Relaxed structures: Ba2PtZn2

In Ba2PtZn2, one Pt atom in 6 was replaced by Ni, Pd or Au. All runs used one cell of 30 atoms, in which the atoms and the lattice relaxed.

Ba2PtZn2 (C2/m), relaxed in r2SCAN:
{"group": "C2/m", "cell": {"a": 12.131, "b": 4.369, "c": 12.291, "beta": 113.49}, "sites": [["Ba", "4i", 0.088, 0, 0.3873], ["Ba", "4i", 0.2024, 0.5, 0.133], ["Pt", "4i", 0.0721, 0.5, 0.8163], ["Zn", "4i", 0.0353, 0, 0.9087], ["Zn", "4i", 0.1288, 0.5, 0.6365]]}

Ba2PtZn2 (C2/m), relaxed in PBEsol:
{"group": "C2/m", "cell": {"a": 11.898, "b": 4.329, "c": 12.085, "beta": 114.98}, "sites": [["Ba", "4i", 0.0947, 0, 0.3868], ["Ba", "4i", 0.2059, 0.5, 0.1364], ["Pt", "4i", 0.0688, 0.5, 0.8139], ["Zn", "4i", 0.0352, 0, 0.911], ["Zn", "4i", 0.1152, 0.5, 0.6247]]}

Ba2PtZn2 (C2/m), relaxed in HSE06:
{"group": "C2/m", "cell": {"a": 12.26, "b": 4.385, "c": 12.499, "beta": 114.0}, "sites": [["Ba", "4i", 0.0868, 0, 0.3848], ["Ba", "4i", 0.2029, 0.5, 0.1329], ["Pt", "4i", 0.0741, 0.5, 0.8149], ["Zn", "4i", 0.0369, 0, 0.9077], ["Zn", "4i", 0.1284, 0.5, 0.6358]]}

Ba2PtZn2 (C2/m), relaxed in HSE03:
{"group": "C2/m", "cell": {"a": 12.266, "b": 4.393, "c": 12.479, "beta": 114.04}, "sites": [["Ba", "4i", 0.0872, 0, 0.3849], ["Ba", "4i", 0.203, 0.5, 0.1327], ["Pt", "4i", 0.0734, 0.5, 0.815], ["Zn", "4i", 0.0365, 0, 0.9078], ["Zn", "4i", 0.1283, 0.5, 0.6358]]}

Ni substituting for Pt in Ba2PtZn2 (C2/m), 1 in 6, relaxed in r2SCAN:
30
Lattice="6.0644 -6.5333 0.0621 -6.0644 -6.5333 -0.0621 4.958 0 -11.2136" pbc="T T T"
Zn 4.032 -8.621 -10.158
Zn 4.032 -4.446 -10.158
Zn 10.142 -6.533 -10.126
Ba 0.657 -8.734 -9.766
Ba 0.657 -4.333 -9.766
Ba 6.778 -6.533 -9.69
Pt 3.182 -10.867 -9.164
Ni 3.162 -6.533 -9.182
Pt 3.182 -2.2 -9.164
Zn 1.644 -6.533 -7.272
Zn 1.607 -10.882 -7.145
Zn 1.607 -2.184 -7.145
Ba 4.113 -8.701 -6.852
Ba -1.939 -6.533 -6.925
Ba 4.113 -4.366 -6.852
Ba 0.863 -8.704 -4.358
Ba 0.863 -4.363 -4.358
Ba 6.925 -6.533 -4.292
Zn 3.369 -10.883 -4.064
Zn 3.369 -2.183 -4.064
Zn 3.393 -6.533 -4.039
Pt 1.774 -10.877 -2.053
Pt 1.774 -2.189 -2.053
Pt 1.794 -6.533 -2.047
Ba -1.81 -6.533 -1.537
Ba 4.27 -8.724 -1.438
Ba 4.27 -4.343 -1.438
Zn -5.182 -6.533 -1.076
Zn 0.863 -8.697 -1.011
Zn 0.863 -4.37 -1.011

Ni substituting for Pt in Ba2PtZn2 (C2/m), 1 in 6, relaxed in PBEsol:
30
Lattice="5.9503 -6.4627 -0.0171 -5.9503 -6.4627 0.0171 5.0085 0 -10.9669" pbc="T T T"
Zn 4.108 -8.523 -9.956
Zn 10.098 -6.463 -9.999
Zn 4.108 -4.402 -9.956
Ba 0.802 -8.636 -9.466
Ba 6.804 -6.463 -9.471
Ba 0.802 -4.289 -9.466
Pt 3.267 -10.746 -8.928
Ni 3.242 -6.463 -8.93
Pt 3.267 -2.179 -8.928
Zn 1.78 -6.463 -6.963
Zn 1.763 -10.766 -6.846
Zn 1.763 -2.16 -6.846
Ba 4.198 -8.598 -6.726
Ba -1.741 -6.463 -6.714
Ba 4.198 -4.328 -6.726
Ba 6.771 -6.463 -4.256
Ba 0.823 -8.608 -4.245
Ba 0.823 -4.318 -4.245
Zn 3.263 -10.764 -4.121
Zn 3.29 -6.463 -4.093
Zn 3.263 -2.161 -4.121
Pt 1.744 -10.76 -2.044
Pt 1.762 -6.463 -2.039
Pt 1.744 -2.166 -2.044
Ba 4.183 -8.63 -1.487
Ba -1.782 -6.463 -1.511
Ba 4.183 -4.295 -1.487
Zn 0.843 -8.603 -0.968
Zn -5.083 -6.463 -0.955
Zn 0.843 -4.322 -0.968

Ni substituting for Pt in Ba2PtZn2 (C2/m), 1 in 6, relaxed in HSE06:
30
Lattice="6.1325 -6.5576 0.0215 -6.1325 -6.5576 -0.0215 5.0905 0 -11.3902" pbc="T T T"
Zn 4.131 -8.664 -10.308
Zn 10.304 -6.558 -10.31
Zn 4.131 -4.452 -10.308
Ba 0.744 -8.761 -9.893
Ba 6.933 -6.558 -9.861
Ba 0.744 -4.354 -9.893
Pt 3.251 -10.907 -9.286
Ni 3.225 -6.558 -9.291
Pt 3.251 -2.208 -9.286
Zn 1.701 -6.558 -7.346
Zn 1.669 -10.92 -7.243
Zn 1.669 -2.195 -7.243
Ba 4.204 -8.737 -6.994
Ba -1.922 -6.558 -7.023
Ba 4.204 -4.379 -6.994
Ba 0.9 -8.739 -4.392
Ba 7.033 -6.558 -4.366
Ba 0.9 -4.376 -4.392
Zn 3.434 -10.922 -4.147
Zn 3.453 -6.558 -4.129
Zn 3.434 -2.193 -4.147
Pt 1.842 -10.921 -2.106
Pt 1.857 -6.558 -2.105
Pt 1.842 -2.194 -2.106
Ba 4.32 -8.754 -1.487
Ba -1.827 -6.558 -1.548
Ba 4.32 -4.361 -1.487
Zn -5.21 -6.558 -1.065
Zn 0.909 -8.73 -1.047
Zn 0.909 -4.385 -1.047

Ni substituting for Pt in Ba2PtZn2 (C2/m), 1 in 6, relaxed in HSE03:
30
Lattice="6.1353 -6.5697 0.0223 -6.1353 -6.5697 -0.0223 5.0912 0 -11.3667" pbc="T T T"
Zn 4.136 -8.679 -10.288
Zn 10.312 -6.57 -10.289
Zn 4.136 -4.46 -10.288
Ba 0.744 -8.779 -9.876
Ba 0.744 -4.361 -9.876
Ba 6.937 -6.57 -9.842
Pt 3.259 -10.928 -9.268
Ni 3.236 -6.57 -9.272
Pt 3.259 -2.212 -9.268
Zn 1.704 -6.57 -7.331
Zn 1.671 -10.94 -7.227
Zn 1.671 -2.199 -7.227
Ba 4.21 -8.753 -6.979
Ba -1.919 -6.57 -7.009
Ba 4.21 -4.387 -6.979
Ba 0.895 -8.755 -4.384
Ba 7.03 -6.57 -4.357
Ba 0.895 -4.384 -4.384
Zn 3.433 -10.942 -4.139
Zn 3.452 -6.57 -4.121
Zn 3.433 -2.197 -4.139
Pt 1.834 -10.941 -2.101
Pt 1.85 -6.57 -2.1
Pt 1.834 -2.198 -2.101
Ba 4.319 -8.771 -1.481
Ba -1.83 -6.57 -1.543
Ba 4.319 -4.369 -1.481
Zn -5.217 -6.57 -1.063
Zn 0.903 -8.746 -1.044
Zn 0.903 -4.394 -1.044

Pd substituting for Pt in Ba2PtZn2 (C2/m), 1 in 6, relaxed in r2SCAN:
30
Lattice="6.0668 -6.5671 0.047 -6.0668 -6.5671 -0.047 4.9873 0 -11.2318" pbc="T T T"
Zn 4.107 -8.777 -10.214
Zn 10.173 -6.567 -10.16
Zn 4.107 -4.358 -10.214
Ba 0.704 -8.767 -9.766
Ba 0.704 -4.367 -9.766
Ba 6.788 -6.567 -9.726
Pt 3.194 -10.949 -9.173
Pd 3.206 -6.567 -9.198
Pt 3.194 -2.185 -9.173
Zn 1.604 -10.945 -7.161
Zn 1.623 -6.567 -7.152
Zn 1.604 -2.189 -7.161
Ba 4.121 -8.776 -6.863
Ba -1.944 -6.567 -6.918
Ba 4.121 -4.358 -6.863
Ba 0.862 -8.762 -4.358
Ba 0.862 -4.372 -4.358
Ba 6.93 -6.567 -4.307
Zn 3.373 -10.944 -4.067
Zn 3.366 -6.567 -4.079
Zn 3.373 -2.19 -4.067
Pt 1.791 -10.947 -2.052
Pt 1.785 -6.567 -2.055
Pt 1.791 -2.187 -2.052
Ba 4.277 -8.751 -1.469
Ba -1.786 -6.567 -1.524
Ba 4.277 -4.383 -1.469
Zn -5.172 -6.567 -1.062
Zn 0.886 -8.755 -1.026
Zn 0.886 -4.379 -1.026

Pd substituting for Pt in Ba2PtZn2 (C2/m), 1 in 6, relaxed in PBEsol:
30
Lattice="5.949 -6.5045 -0.0332 -5.949 -6.5045 0.0332 5.0371 0 -10.9831" pbc="T T T"
Zn 4.17 -8.683 -10.007
Zn 10.121 -6.504 -10.033
Zn 4.17 -4.326 -10.007
Ba 0.838 -8.686 -9.465
Ba 6.809 -6.504 -9.506
Ba 0.838 -4.323 -9.465
Pd 3.278 -6.504 -8.956
Pt 3.279 -10.842 -8.934
Pt 3.279 -2.167 -8.934
Zn 1.768 -10.844 -6.854
Zn 1.768 -2.165 -6.854
Zn 1.784 -6.504 -6.848
Ba 4.212 -8.69 -6.732
Ba -1.735 -6.504 -6.705
Ba 4.212 -4.319 -6.732
Ba 6.772 -6.504 -4.271
Ba 0.823 -8.678 -4.241
Ba 0.823 -4.331 -4.241
Zn 3.262 -10.84 -4.125
Zn 3.257 -6.504 -4.136
Zn 3.262 -2.168 -4.125
Pt 1.757 -10.841 -2.042
Pt 1.756 -6.504 -2.048
Pt 1.757 -2.168 -2.042
Ba 4.191 -8.669 -1.521
Ba -1.757 -6.504 -1.498
Ba 4.191 -4.34 -1.521
Zn 0.869 -8.669 -0.983
Zn 0.869 -4.34 -0.983
Zn -5.069 -6.504 -0.938

Pd substituting for Pt in Ba2PtZn2 (C2/m), 1 in 6, relaxed in HSE06:
30
Lattice="6.1341 -6.5953 0.009 -6.1341 -6.5953 -0.009 5.1144 0 -11.4051" pbc="T T T"
Zn 4.197 -8.824 -10.357
Zn 4.197 -4.367 -10.357
Zn 10.328 -6.595 -10.34
Ba 0.783 -8.804 -9.894
Ba 6.933 -6.595 -9.892
Ba 0.783 -4.386 -9.894
Pt 3.259 -10.998 -9.291
Pd 3.277 -6.595 -9.322
Pt 3.259 -2.192 -9.291
Zn 1.667 -10.992 -7.254
Zn 1.667 -2.199 -7.254
Zn 1.692 -6.595 -7.238
Ba 4.212 -8.822 -6.998
Ba -1.924 -6.595 -7.021
Ba 4.212 -4.369 -6.998
Ba 0.899 -8.801 -4.391
Ba 7.035 -6.595 -4.379
Ba 0.899 -4.39 -4.391
Zn 3.423 -6.595 -4.163
Zn 3.434 -10.991 -4.147
Zn 3.434 -2.2 -4.147
Pt 1.853 -10.994 -2.104
Pt 1.844 -6.595 -2.11
Pt 1.853 -2.196 -2.104
Ba 4.324 -8.788 -1.517
Ba -1.804 -6.595 -1.532
Ba 4.324 -4.402 -1.517
Zn 0.926 -8.794 -1.058
Zn -5.199 -6.595 -1.056
Zn 0.926 -4.397 -1.058

Pd substituting for Pt in Ba2PtZn2 (C2/m), 1 in 6, relaxed in HSE03:
30
Lattice="6.1371 -6.6067 0.0096 -6.1371 -6.6067 -0.0096 5.1155 0 -11.3827" pbc="T T T"
Zn 4.203 -8.837 -10.338
Zn 10.337 -6.607 -10.32
Zn 4.203 -4.376 -10.338
Ba 0.784 -8.82 -9.878
Ba 6.939 -6.607 -9.874
Ba 0.784 -4.393 -9.878
Pt 3.268 -11.016 -9.274
Pd 3.285 -6.607 -9.303
Pt 3.268 -2.197 -9.274
Zn 1.67 -11.012 -7.239
Zn 1.693 -6.607 -7.224
Zn 1.67 -2.202 -7.239
Ba 4.219 -8.837 -6.983
Ba -1.921 -6.607 -7.007
Ba 4.219 -4.377 -6.983
Ba 0.894 -8.816 -4.384
Ba 7.033 -6.607 -4.37
Ba 0.894 -4.397 -4.384
Zn 3.424 -6.607 -4.154
Zn 3.434 -11.01 -4.14
Zn 3.434 -2.203 -4.14
Pt 1.845 -11.013 -2.099
Pt 1.838 -6.607 -2.105
Pt 1.845 -2.2 -2.099
Ba 4.324 -8.804 -1.512
Ba -1.808 -6.607 -1.528
Ba 4.324 -4.41 -1.512
Zn 0.921 -8.808 -1.055
Zn -5.207 -6.607 -1.053
Zn 0.921 -4.405 -1.055

Au substituting for Pt in Ba2PtZn2 (C2/m), 1 in 6, relaxed in r2SCAN:
30
Lattice="6.0535 -6.6159 0.0311 -6.0535 -6.6159 -0.0311 5.0049 0 -11.2258" pbc="T T T"
Zn 4.143 -8.902 -10.235
Zn 10.19 -6.616 -10.177
Zn 4.143 -4.329 -10.235
Ba 0.723 -8.844 -9.74
Ba 6.811 -6.616 -9.743
Ba 0.723 -4.388 -9.74
Pt 3.221 -11.048 -9.166
Au 3.259 -6.616 -9.192
Pt 3.221 -2.184 -9.166
Zn 1.627 -11.047 -7.147
Zn 1.627 -2.184 -7.147
Zn 1.654 -6.616 -7.024
Ba -1.912 -6.616 -6.9
Ba 4.13 -8.886 -6.843
Ba 4.13 -4.346 -6.843
Ba 0.852 -8.84 -4.347
Ba 6.898 -6.616 -4.318
Ba 0.852 -4.392 -4.347
Zn 3.349 -11.034 -4.073
Zn 3.307 -6.616 -4.135
Zn 3.349 -2.198 -4.073
Pt 1.761 -6.616 -2.063
Pt 1.781 -11.034 -2.049
Pt 1.781 -2.197 -2.049
Ba 4.273 -8.799 -1.5
Ba -1.753 -6.616 -1.542
Ba 4.273 -4.433 -1.5
Zn 0.897 -8.83 -1.03
Zn -5.132 -6.616 -1.033
Zn 0.897 -4.402 -1.03

Au substituting for Pt in Ba2PtZn2 (C2/m), 1 in 6, relaxed in PBEsol:
30
Lattice="5.9362 -6.5594 -0.0521 -5.9362 -6.5594 0.0521 5.0609 0 -10.9787" pbc="T T T"
Zn 10.142 -6.559 -10.052
Zn 4.199 -8.818 -10.026
Zn 4.199 -4.301 -10.026
Ba 6.836 -6.559 -9.525
Ba 0.856 -8.779 -9.443
Ba 0.856 -4.34 -9.443
Au 3.337 -6.559 -8.969
Pt 3.308 -10.952 -8.923
Pt 3.308 -2.166 -8.923
Zn 1.799 -10.957 -6.833
Zn 1.799 -2.162 -6.833
Ba 4.229 -8.807 -6.716
Ba -1.694 -6.559 -6.683
Zn 1.829 -6.559 -6.749
Ba 4.229 -4.311 -6.716
Ba 6.741 -6.559 -4.281
Ba 0.818 -8.761 -4.228
Zn 3.209 -6.559 -4.18
Ba 0.818 -4.357 -4.228
Zn 3.236 -10.943 -4.134
Zn 3.236 -2.176 -4.134
Pt 1.736 -6.559 -2.055
Pt 1.748 -10.938 -2.04
Pt 1.748 -2.181 -2.04
Ba 4.191 -8.727 -1.552
Ba 4.191 -4.392 -1.552
Ba -1.727 -6.559 -1.513
Zn 0.882 -8.749 -0.989
Zn 0.882 -4.37 -0.989
Zn -5.027 -6.559 -0.907

Au substituting for Pt in Ba2PtZn2 (C2/m), 1 in 6, relaxed in HSE06:
30
Lattice="6.115 -6.6486 -0.0125 -6.115 -6.6486 0.0125 5.1375 0 -11.4053" pbc="T T T"
Zn 4.229 -8.961 -10.387
Zn 10.341 -6.649 -10.371
Zn 4.229 -4.336 -10.387
Ba 0.804 -8.892 -9.869
Ba 6.953 -6.649 -9.918
Ba 0.804 -4.405 -9.869
Pt 3.29 -11.107 -9.286
Au 3.343 -6.649 -9.331
Pt 3.29 -2.19 -9.286
Zn 1.701 -11.106 -7.236
Zn 1.701 -2.191 -7.236
Zn 1.739 -6.649 -7.104
Ba 4.222 -8.938 -6.984
Ba -1.878 -6.649 -7.004
Ba 4.222 -4.359 -6.984
Ba 0.891 -8.886 -4.38
Ba 6.997 -6.649 -4.392
Ba 0.891 -4.412 -4.38
Zn 3.402 -11.089 -4.162
Zn 3.353 -6.649 -4.23
Zn 3.402 -2.208 -4.162
Pt 1.844 -11.089 -2.104
Pt 1.822 -6.649 -2.117
Pt 1.844 -2.208 -2.104
Ba 4.322 -8.84 -1.556
Ba 4.322 -4.458 -1.556
Ba -1.76 -6.649 -1.548
Zn 0.942 -8.876 -1.06
Zn 0.942 -4.421 -1.06
Zn -5.144 -6.649 -1.017

Au substituting for Pt in Ba2PtZn2 (C2/m), 1 in 6, relaxed in HSE03:
30
Lattice="6.1202 -6.6617 -0.0098 -6.1202 -6.6617 0.0098 5.1367 0 -11.3775" pbc="T T T"
Zn 4.234 -8.977 -10.361
Zn 4.234 -4.347 -10.361
Zn 10.352 -6.662 -10.343
Ba 0.802 -8.91 -9.85
Ba 6.96 -6.662 -9.896
Ba 0.802 -4.413 -9.85
Pt 3.298 -11.128 -9.265
Au 3.348 -6.662 -9.309
Pt 3.298 -2.195 -9.265
Zn 1.701 -11.128 -7.22
Zn 1.701 -2.195 -7.22
Zn 1.735 -6.662 -7.09
Ba 4.228 -8.955 -6.966
Ba -1.879 -6.662 -6.986
Ba 4.228 -4.368 -6.966
Ba 0.887 -8.902 -4.371
Ba 6.997 -6.662 -4.38
Ba 0.887 -4.421 -4.371
Zn 3.403 -11.111 -4.15
Zn 3.357 -6.662 -4.216
Zn 3.403 -2.212 -4.15
Pt 1.835 -11.111 -2.097
Pt 1.814 -6.662 -2.11
Pt 1.835 -2.212 -2.097
Ba 4.322 -8.858 -1.547
Ba -1.767 -6.662 -1.544
Ba 4.322 -4.465 -1.547
Zn 0.936 -8.892 -1.057
Zn 0.936 -4.431 -1.057
Zn -5.157 -6.662 -1.017
